LaGe2NbO8 (I-4m2)

LaGe2NbO8 was built from LaSi2NbO8 (I-4m2; itself made from HfSiO4 by substitution) by replacing Si by Ge.

LDA: plane-wave DFT (our DFT code), gave the structure
HSEsol: hybrid DFT (VASP), at the LDA geometry
SevenNet-0: machine-learned potential, relaxed for itself

Computing times, on virtual CPUs of a shared Intel Xeon (Granite Rapids) server
Method | k-points | One run
LDA (our DFT code) | 6×6×6 | 69 s on 1 CPU
HSEsol (VASP) | 3×3×3 | not given
SevenNet-0 | n/a | under 1 s on 1 CPU
One run is the wall time to compute the 12-atom cell from scratch, at fixed geometry with those k-points, plus any analysis of its bands, orbitals and charges, which differs between methods.

The crystal is tetragonal (I-4m2). Its primitive cell in extended XYZ format, in Å:
12
Lattice="-3.4595 3.4595 3.0915 3.4595 -3.4595 3.0915 3.4595 3.4595 -3.0915" pbc="T T T"
O 3.459 2.291 -1.292
O 4.869 0 0.486
O 2.049 0 0.486
O 0 1.168 1.799
O 2.291 3.459 1.292
O 3.459 1.41 2.606
O 3.459 -1.41 2.606
O 1.168 0 4.384
Ge 3.459 0 1.546
Ge 0 0 3.091
Nb 0 0 0
La 0 3.459 1.546

La has 8 O at 2.31 to 2.47 Å; Nb has 8 O at 2.11 to 2.14 Å; Ge has 4 O at 1.74 to 1.76 Å.

Property | LDA | HSEsol | SevenNet-0
Band gap (eV) | 2.53 | 3.97 | n/a
Formation energy (eV/atom) | −2.547 | n/a | −2.221
Volume per atom (Å³) | 12.33 | n/a | 13.12
Bulk modulus (GPa) | 188 | n/a | 158
Shear modulus (GPa) | 65 | n/a | 49
Debye temperature from elasticity (K) | 492 | n/a | 429

In LDA the gap is indirect; the valence edge is mainly O p; the conduction edge is mainly Nb d.

At 0 K, LDA finds no imaginary vibration at the zone centre.